Relaxed structures: SnSi7

In SnSi7, every Si atom was replaced by C or Ge. Each began in the structure of SnSi7, and the atoms and the lattice relaxed within its symmetry.

SnGe7 (P-43m), held on the lattice of SnSi7, relaxed in PBEsol (VASP):
{"group": "P-43m", "cell": {"a": 5.569}, "sites": [["Ge", "3d", 0, 0, 0.5], ["Ge", "4e", 0.2407, 0.2407, 0.7593], ["Sn", "1b", 0.5, 0.5, 0.5]]}

SnGe7 (P-43m), held on the lattice of SnSi7, relaxed in r2SCAN (our DFT code):
{"group": "P-43m", "cell": {"a": 5.582}, "sites": [["Ge", "3d", 0, 0, 0.5], ["Ge", "4e", 0.2409, 0.2409, 0.7591], ["Sn", "1b", 0.5, 0.5, 0.5]]}
